Relaxed structures: Li3BiO4

The amount of F in Li3BiO4 was varied, by putting it in place of one O atom (6-fold site) in cells of 48, 32 and 16 atoms. In each cell the atoms and the lattice relaxed.

Li3BiO4 (P2/c), relaxed in r2SCAN:
{"group": "P2/c", "cell": {"a": 5.186, "b": 6.269, "c": 5.277, "beta": 107.84}, "sites": [["Bi", "2e", 0, 0.1498, 0.25], ["Li", "2e", 0, 0.387, 0.75], ["Li", "2f", 0.5, 0.1523, 0.75], ["Li", "2f", 0.5, 0.4326, 0.25], ["O", "4g", 0.2346, 0.1058, 0.987], ["O", "4g", 0.2502, 0.372, 0.4841]]}

F substituting for O (6-fold site) in Li3BiO4 (P2/c), 4.17% F, spin-polarized, relaxed in r2SCAN:
48
Lattice="5.2098 6.2746 0.0591 1.6711 -6.2825 -5.0487 -3.5392 6.2668 -5.0785" pbc="T T T"
Li 0.295 2.651 -8.877
Bi 2.926 7.213 -8.799
Li 2.8 3.839 -8.744
O -1.401 2.336 -7.642
O 3.818 2.326 -7.609
O 3.739 5.587 -7.6
O 1.266 0.64 -7.533
O 1.172 3.93 -7.483
O 1.283 6.965 -7.45
Li 1.963 8.621 -6.386
Bi 2.105 -0.946 -6.303
Li -0.526 0.928 -6.3
Li 2.109 2.415 -6.297
Li -0.46 3.491 -6.339
Li 4.698 3.592 -6.269
Bi 2.078 5.331 -6.29
Li -0.533 7.172 -6.332
Li 4.655 0.996 -6.225
O 3.015 -2.344 -5.124
O 2.917 0.684 -5.139
O 2.999 3.939 -5.115
O 2.924 6.905 -5.065
O -2.276 6.995 -5.067
O 0.446 -0.669 -5.002
O 0.371 2.324 -4.988
F -2.031 3.809 -4.989
O 0.422 5.62 -4.985
O 0.403 8.64 -4.961
O 5.587 -0.637 -4.859
O 5.551 2.337 -4.918
Li 1.236 -2.427 -3.791
Li 3.849 -0.982 -3.762
Bi 1.283 0.943 -3.802
Li 3.847 2.705 -3.787
Li 1.259 3.845 -3.77
Li 3.849 5.316 -3.807
Bi 1.268 7.212 -3.77
Li -1.286 2.593 -3.671
Li -1.332 5.366 -3.726
O 2.118 -0.625 -2.625
O 2.171 2.34 -2.603
O 2.08 5.601 -2.575
O -0.416 0.742 -2.528
O -0.486 3.947 -2.435
O 4.679 3.883 -2.444
Bi 0.342 -0.891 -1.321
Li 0.422 2.43 -1.257
Li 3.005 3.525 -1.268

F substituting for O (6-fold site) in Li3BiO4 (P2/c), 4.17% F, spin-polarized, relaxed in PBEsol:
48
Lattice="5.2232 6.272 0.0542 1.6793 -6.2791 -5.0576 -3.5335 6.2558 -5.0704" pbc="T T T"
Li 0.312 2.623 -8.881
Li 2.804 3.837 -8.753
Bi 2.954 7.197 -8.801
O -1.382 2.331 -7.643
O 3.843 2.329 -7.618
O 3.773 5.577 -7.592
O 1.277 0.643 -7.54
O 1.186 3.92 -7.488
O 1.294 6.959 -7.458
Li -0.447 3.501 -6.352
Li 1.986 8.612 -6.384
Bi 2.118 -0.946 -6.31
Li -0.517 0.926 -6.299
Li 2.122 2.41 -6.303
Li 4.718 3.607 -6.282
Bi 2.096 5.326 -6.29
Li -0.52 7.169 -6.323
Li 4.676 0.999 -6.241
O 3.031 -2.352 -5.131
O 2.942 0.68 -5.136
O 3.021 3.927 -5.114
O 2.948 6.904 -5.066
O 0.448 -0.675 -5.007
O 0.378 2.327 -4.993
F -2.029 3.806 -5.012
O 0.43 5.608 -4.984
O -2.256 6.97 -5.049
O 0.409 8.632 -4.962
O 5.612 -0.659 -4.865
O 5.57 2.333 -4.935
Li 1.245 -2.427 -3.793
Li 3.861 -0.982 -3.771
Bi 1.292 0.938 -3.804
Li 3.866 2.683 -3.787
Li 1.266 3.841 -3.772
Li 3.867 5.302 -3.808
Bi 1.283 7.203 -3.768
Li -1.282 2.578 -3.674
Li -1.324 5.372 -3.725
O 2.129 -0.637 -2.619
O 2.185 2.338 -2.601
O 2.101 5.592 -2.569
O -0.42 0.752 -2.531
O -0.486 3.942 -2.438
O 4.695 3.876 -2.446
Bi 0.345 -0.889 -1.321
Li 0.42 2.427 -1.261
Li 3.015 3.541 -1.273

F substituting for O (6-fold site) in Li3BiO4 (P2/c), 6.25% F, spin-polarized, relaxed in r2SCAN:
32
Lattice="3.5468 0.006 5.0974 -0.0048 6.2797 0.0107 -6.9059 0.0138 5.0054" pbc="T T T"
Bi -0.374 0.962 1.245
Li -0.435 3.863 1.252
O 0.443 5.682 2.439
O -2.08 0.755 2.524
O 0.492 2.377 2.455
O -2.212 3.894 2.554
Li -1.378 2.376 3.693
Li -3.905 3.584 3.735
Bi -1.333 5.391 3.74
Li 1.354 0.92 3.809
Li -3.927 0.994 3.84
Li 1.423 3.501 3.788
O -5.645 0.697 4.926
O -5.571 3.969 4.929
O -0.413 0.699 5.073
O 2.26 2.333 5.142
O -2.969 2.402 5.13
F -0.155 3.809 5.116
O 2.314 5.623 5.16
O -3 5.698 5.154
Bi -2.1 0.957 6.323
Li -4.721 2.783 6.288
Li -4.724 5.384 6.3
Li 0.518 5.353 6.339
Li 0.547 2.529 6.4
Li -2.229 3.861 6.413
O -1.218 2.341 7.541
O -1.299 5.588 7.513
O -3.751 0.696 7.651
O -3.857 3.969 7.657
Li -2.935 2.435 8.838
Bi -2.944 5.367 8.85

F substituting for O (6-fold site) in Li3BiO4 (P2/c), 6.25% F, spin-polarized, relaxed in PBEsol (doubtful):
32
Lattice="3.5344 0.0167 5.082 0.0039 6.2603 0.0179 -6.9496 0.0098 5.0375" pbc="T T T"
Bi -0.377 0.958 1.245
Li -0.446 3.856 1.261
O -2.105 0.763 2.519
O 0.49 2.371 2.465
O 0.442 5.649 2.462
O -2.221 3.883 2.57
Li -1.415 2.368 3.693
Li -3.93 3.604 3.747
Li 1.339 0.936 3.81
Li 1.421 3.527 3.766
Bi -1.342 5.381 3.752
Li -3.964 0.997 3.858
O -5.671 0.69 4.969
O -5.598 3.942 4.968
O -0.424 0.694 5.096
O 2.242 2.345 5.124
O -3.002 2.385 5.132
F -0.19 3.835 5.115
O -3.001 5.641 5.184
O 2.303 5.61 5.15
Bi -2.127 0.951 6.339
Li -4.759 2.739 6.311
Li -4.758 5.356 6.328
Li 0.5 5.358 6.349
Li 0.519 2.51 6.403
Li -2.28 3.862 6.415
O -1.253 2.351 7.554
O -1.311 5.578 7.559
O -3.801 0.702 7.657
O -3.899 3.955 7.671
Li -2.979 2.434 8.851
Bi -2.985 5.356 8.873

F substituting for O (6-fold site) in Li3BiO4 (P2/c), 12.5% F, spin-polarized, relaxed in r2SCAN:
16
Lattice="-5.4871 -0.126 0.1646 1.9686 -0.1802 -5.1772 -0.15 -6.1293 -0.2745" pbc="T T T"
O -2.353 -5.849 -5.253
O 0.625 -0.727 -5.048
Li -1.096 -1.199 -4.169
Bi -3.988 -5.486 -3.934
Li 1.169 -2.48 -3.856
Li -1.395 -3.869 -3.694
O -0.304 -5.353 -2.905
O -3.147 -4.08 -2.688
O -0.507 -2.393 -2.696
O -3.339 -1.004 -2.423
Li 0.203 -3.911 -1.581
Li -2.344 -2.631 -1.559
Bi 0.27 -0.913 -1.385
Li -2.604 -5.147 -1.066
O -1.248 -3.761 -0.172
F -3.802 -2.555 -0.031

F substituting for O (6-fold site) in Li3BiO4 (P2/c), 12.5% F, spin-polarized, relaxed in PBEsol:
16
Lattice="-5.456 -0.1087 0.144 1.9382 -0.155 -5.1708 -0.1294 -6.1437 -0.2368" pbc="T T T"
O -2.324 -5.799 -5.231
O 0.614 -0.737 -5.039
Li -1.126 -1.13 -4.094
Bi -3.979 -5.461 -3.922
Li 1.151 -2.475 -3.857
Li -1.383 -3.861 -3.714
O -0.329 -5.375 -2.87
O -3.143 -4.045 -2.677
O -0.504 -2.394 -2.664
O -3.283 -0.95 -2.434
Li 0.215 -3.913 -1.561
Li -2.309 -2.622 -1.549
Bi 0.298 -0.909 -1.374
Li -2.553 -5.178 -1.101
O -1.264 -3.786 -0.152
F -3.802 -2.516 -0.015
